Relaxed structures: Cs4IrS4

A uniaxial stress strained Cs4IrS4 along [100]. Positive strain is tensile. The atoms and the rest of the lattice relaxed, so that the only stress is the imposed one.

Cs4IrS4 (C2/m), spin-polarized, not the ground state, relaxed in HSE06:
{"group": "C2/m", "cell": {"a": 11.272, "b": 8.026, "c": 7.43, "beta": 101.53}, "sites": [["Cs", "4i", 0.1326, 0.5, 0.8572], ["Cs", "4i", 0.1774, 0, 0.618], ["Ir", "2a", 0, 0, 0], ["S", "8j", 0.094, 0.2021, 0.1982]]}

Cs4IrS4 (C2/m), spin-polarized, not the ground state, relaxed in r2SCAN+D3(BJ):
{"group": "C2/m", "cell": {"a": 11.411, "b": 7.911, "c": 7.063, "beta": 101.16}, "sites": [["Cs", "4i", 0.1258, 0.5, 0.8289], ["Cs", "4i", 0.1761, 0, 0.6315], ["Ir", "2a", 0, 0, 0], ["S", "8j", 0.1015, 0.2064, 0.1979]]}

Cs4IrS4 (C2/m), -1.5% uniaxial strain along [100], spin-polarized, not the ground state, relaxed in HSE06:
{"group": "C2/m", "cell": {"a": 11.099, "b": 8.061, "c": 7.499, "beta": 101.25}, "sites": [["Cs", "4i", 0.135, 0.5, 0.8625], ["Cs", "4i", 0.1784, 0, 0.6159], ["Ir", "2a", 0, 0, 0], ["S", "8j", 0.0915, 0.2011, 0.1991]]}

Cs4IrS4 (C2/m), -1.5% uniaxial strain along [100], spin-polarized, not the ground state, relaxed in PBEsol:
{"group": "C2/m", "cell": {"a": 10.957, "b": 7.889, "c": 7.265, "beta": 100.8}, "sites": [["Cs", "4i", 0.1333, 0.5, 0.856], ["Cs", "4i", 0.177, 0, 0.6212], ["Ir", "2a", 0, 0, 0], ["S", "8j", 0.0958, 0.2053, 0.2009]]}

Cs4IrS4 (C2/m), -1.5% uniaxial strain along [100], spin-polarized, not the ground state, relaxed in r2SCAN:
{"group": "C2/m", "cell": {"a": 11.19, "b": 8.03, "c": 7.359, "beta": 101.02}, "sites": [["Cs", "4i", 0.1324, 0.5, 0.8516], ["Cs", "4i", 0.1772, 0, 0.6234], ["Ir", "2a", 0, 0, 0], ["S", "8j", 0.095, 0.2032, 0.1994]]}

Cs4IrS4 (C2/m), -1.5% uniaxial strain along [100], spin-polarized, not the ground state, relaxed in r2SCAN+D3(BJ):
{"group": "C2/m", "cell": {"a": 11.246, "b": 7.944, "c": 7.145, "beta": 100.93}, "sites": [["Cs", "4i", 0.1281, 0.5, 0.836], ["Cs", "4i", 0.1767, 0, 0.6287], ["Ir", "2a", 0, 0, 0], ["S", "8j", 0.0993, 0.2055, 0.1991]]}

Cs4IrS4 (C2/m), +1.5% uniaxial strain along [100], spin-polarized, not the ground state, relaxed in HSE06:
{"group": "C2/m", "cell": {"a": 11.437, "b": 7.996, "c": 7.363, "beta": 101.78}, "sites": [["Cs", "4i", 0.1304, 0.5, 0.8521], ["Cs", "4i", 0.1766, 0, 0.6197], ["Ir", "2a", 0, 0, 0], ["S", "8j", 0.0962, 0.203, 0.1971]]}

Cs4IrS4 (C2/m), +1.5% uniaxial strain along [100], spin-polarized, not the ground state, relaxed in PBEsol:
{"group": "C2/m", "cell": {"a": 11.291, "b": 7.826, "c": 7.107, "beta": 101.36}, "sites": [["Cs", "4i", 0.1281, 0.5, 0.8424], ["Cs", "4i", 0.1756, 0, 0.6259], ["Ir", "2a", 0, 0, 0], ["S", "8j", 0.1009, 0.2072, 0.1983]]}

Cs4IrS4 (C2/m), +1.5% uniaxial strain along [100], spin-polarized, not the ground state, relaxed in r2SCAN:
{"group": "C2/m", "cell": {"a": 11.531, "b": 7.967, "c": 7.185, "beta": 101.46}, "sites": [["Cs", "4i", 0.1271, 0.5, 0.8372], ["Cs", "4i", 0.1758, 0, 0.6288], ["Ir", "2a", 0, 0, 0], ["S", "8j", 0.1001, 0.205, 0.1968]]}

Cs4IrS4 (C2/m), +1.5% uniaxial strain along [100], spin-polarized, not the ground state, relaxed in r2SCAN+D3(BJ):
{"group": "C2/m", "cell": {"a": 11.589, "b": 7.88, "c": 6.967, "beta": 101.4}, "sites": [["Cs", "4i", 0.1231, 0.5, 0.8207], ["Cs", "4i", 0.1759, 0, 0.6348], ["Ir", "2a", 0, 0, 0], ["S", "8j", 0.1037, 0.2074, 0.1962]]}

Cs4IrS4 (C2/m), +3% uniaxial strain along [100], spin-polarized, not the ground state, relaxed in HSE06:
{"group": "C2/m", "cell": {"a": 11.606, "b": 7.972, "c": 7.285, "beta": 102.01}, "sites": [["Cs", "4i", 0.1277, 0.5, 0.8462], ["Cs", "4i", 0.1763, 0, 0.622], ["Ir", "2a", 0, 0, 0], ["S", "8j", 0.0985, 0.2037, 0.1959]]}

Cs4IrS4 (C2/m), +3% uniaxial strain along [100], spin-polarized, not the ground state, relaxed in PBEsol:
{"group": "C2/m", "cell": {"a": 11.458, "b": 7.799, "c": 7.026, "beta": 101.62}, "sites": [["Cs", "4i", 0.1255, 0.5, 0.8356], ["Cs", "4i", 0.1753, 0, 0.6285], ["Ir", "2a", 0, 0, 0], ["S", "8j", 0.1031, 0.2079, 0.1968]]}

Cs4IrS4 (C2/m), +3% uniaxial strain along [100], spin-polarized, not the ground state, relaxed in r2SCAN:
{"group": "C2/m", "cell": {"a": 11.701, "b": 7.942, "c": 7.094, "beta": 101.61}, "sites": [["Cs", "4i", 0.1245, 0.5, 0.83], ["Cs", "4i", 0.1757, 0, 0.6315], ["Ir", "2a", 0, 0, 0], ["S", "8j", 0.1022, 0.2058, 0.1952]]}

Cs4IrS4 (C2/m), +3% uniaxial strain along [100], spin-polarized, not the ground state, relaxed in r2SCAN+D3(BJ):
{"group": "C2/m", "cell": {"a": 11.76, "b": 7.854, "c": 6.874, "beta": 101.56}, "sites": [["Cs", "4i", 0.1206, 0.5, 0.8133], ["Cs", "4i", 0.1762, 0, 0.6379], ["Ir", "2a", 0, 0, 0], ["S", "8j", 0.1054, 0.2081, 0.1946]]}

Cs4IrS4 (C2/m), +3% uniaxial strain along [100], other dimensions held, spin-polarized, not the ground state, relaxed in HSE06:
{"group": "C2/m", "cell": {"a": 11.606, "b": 8.027, "c": 7.44, "beta": 101.83}, "sites": [["Cs", "4i", 0.1308, 0.5, 0.8566], ["Cs", "4i", 0.1763, 0, 0.6169], ["Ir", "2a", 0, 0, 0], ["S", "8j", 0.0953, 0.2022, 0.1954]]}

Cs4IrS4 (C2/m), +3% uniaxial strain along [100], other dimensions held, spin-polarized, not the ground state, relaxed in PBEsol:
{"group": "C2/m", "cell": {"a": 11.458, "b": 7.855, "c": 7.194, "beta": 101.39}, "sites": [["Cs", "4i", 0.1288, 0.5, 0.8476], ["Cs", "4i", 0.1756, 0, 0.6235], ["Ir", "2a", 0, 0, 0], ["S", "8j", 0.0998, 0.2063, 0.1966]]}

Cs4IrS4 (C2/m), +3% uniaxial strain along [100], other dimensions held, spin-polarized, not the ground state, relaxed in r2SCAN:
{"group": "C2/m", "cell": {"a": 11.701, "b": 7.997, "c": 7.281, "beta": 101.56}, "sites": [["Cs", "4i", 0.128, 0.5, 0.8434], ["Cs", "4i", 0.1755, 0, 0.6262], ["Ir", "2a", 0, 0, 0], ["S", "8j", 0.0988, 0.2042, 0.1952]]}

Cs4IrS4 (C2/m), +3% uniaxial strain along [100], other dimensions held, spin-polarized, not the ground state, relaxed in r2SCAN+D3(BJ):
{"group": "C2/m", "cell": {"a": 11.76, "b": 7.911, "c": 7.066, "beta": 101.53}, "sites": [["Cs", "4i", 0.1239, 0.5, 0.8276], ["Cs", "4i", 0.1758, 0, 0.6323], ["Ir", "2a", 0, 0, 0], ["S", "8j", 0.1024, 0.2065, 0.1948]]}
